Relaxed structures: RhCo2Ni9

One point defect at a time was put into RhCo2Ni9: Ni vacancy (site 2 of 4); Co-on-Rh antisite. The perfect cell has 48 atoms. Its lattice was held, and the atoms relaxed.

RhCo2Ni9 (P4/mmm), spin-polarized, relaxed in r2SCAN:
{"group": "P4/mmm", "cell": {"a": 3.557, "c": 10.378}, "sites": [["Co", "2g", 0, 0, 0.3373], ["Ni", "1c", 0.5, 0.5, 0], ["Ni", "2e", 0, 0.5, 0.5], ["Ni", "2h", 0.5, 0.5, 0.3367], ["Ni", "4i", 0, 0.5, 0.1749], ["Rh", "1a", 0, 0, 0]]}

A neutral Ni vacancy (site 2 of 4) in RhCo2Ni9 (P4/mmm), 48-atom cell, spin-polarized, relaxed in r2SCAN:
{"group": "Immm", "cell": {"a": 7.113, "b": 7.113, "c": 20.755}, "sites": [["Co", "8m", 0.2438, 0, 0.0786], ["Co", "8m", 0.2495, 0, 0.4187], ["Ni", "2b", 0, 0.5, 0.5], ["Ni", "2c", 0, 0, 0.5], ["Ni", "2d", 0, 0.5, 0], ["Ni", "4i", 0, 0, 0.1615], ["Ni", "4i", 0, 0, 0.3376], ["Ni", "4j", 0, 0.5, 0.1624], ["Ni", "4j", 0, 0.5, 0.338], ["Ni", "8l", 0, 0.2467, 0.0801], ["Ni", "8l", 0, 0.2501, 0.2497], ["Ni", "8l", 0, 0.2519, 0.4184], ["Ni", "8n", 0.2492, 0.249, 0.5], ["Ni", "16o", 0.2493, 0.2485, 0.1621], ["Rh", "8m", 0.2499, 0.5, 0.2499]]}

A neutral Ni vacancy (site 2 of 4) in RhCo2Ni9 (P4/mmm), 48-atom cell, spin-polarized, relaxed in PBEsol:
{"group": "Immm", "cell": {"a": 7.007, "b": 7.007, "c": 20.957}, "sites": [["Co", "8m", 0.2451, 0, 0.0796], ["Co", "8m", 0.2496, 0.5, 0.0818], ["Ni", "2b", 0, 0.5, 0.5], ["Ni", "2c", 0, 0, 0.5], ["Ni", "2d", 0, 0.5, 0], ["Ni", "4i", 0, 0, 0.1621], ["Ni", "4i", 0, 0, 0.3372], ["Ni", "4j", 0, 0.5, 0.1625], ["Ni", "4j", 0, 0.5, 0.3388], ["Ni", "8l", 0, 0.2475, 0.0804], ["Ni", "8l", 0, 0.2498, 0.4187], ["Ni", "8l", 0, 0.2501, 0.25], ["Ni", "8n", 0.2493, 0.2496, 0], ["Ni", "16o", 0.2494, 0.2493, 0.1625], ["Rh", "8m", 0.2496, 0.5, 0.2502]]}

A neutral Co-on-Rh antisite in RhCo2Ni9 (P4/mmm), 48-atom cell, spin-polarized, relaxed in r2SCAN:
{"group": "I4/mmm", "cell": {"a": 7.113, "c": 20.755}, "sites": [["Co", "2a", 0, 0, 0], ["Co", "4e", 0, 0, 0.1689], ["Co", "4e", 0, 0, 0.3319], ["Co", "8g", 0, 0.5, 0.1683], ["Ni", "8h", 0.2458, 0.2458, 0], ["Ni", "16m", 0.2491, 0.2491, 0.168], ["Ni", "16n", 0, 0.2466, 0.0863], ["Ni", "16n", 0, 0.2505, 0.2501], ["Ni", "16n", 0, 0.2509, 0.4129], ["Rh", "2b", 0, 0, 0.5], ["Rh", "4c", 0, 0.5, 0]]}

A neutral Co-on-Rh antisite in RhCo2Ni9 (P4/mmm), 48-atom cell, spin-polarized, relaxed in PBEsol:
{"group": "I4/mmm", "cell": {"a": 7.007, "c": 20.957}, "sites": [["Co", "2a", 0, 0, 0], ["Co", "4e", 0, 0, 0.1681], ["Co", "4e", 0, 0, 0.3322], ["Co", "8g", 0, 0.5, 0.1676], ["Ni", "8h", 0.246, 0.246, 0], ["Ni", "16m", 0.2495, 0.2495, 0.168], ["Ni", "16n", 0, 0.2465, 0.0857], ["Ni", "16n", 0, 0.2503, 0.25], ["Ni", "16n", 0, 0.2506, 0.4133], ["Rh", "2b", 0, 0, 0.5], ["Rh", "4c", 0, 0.5, 0]]}
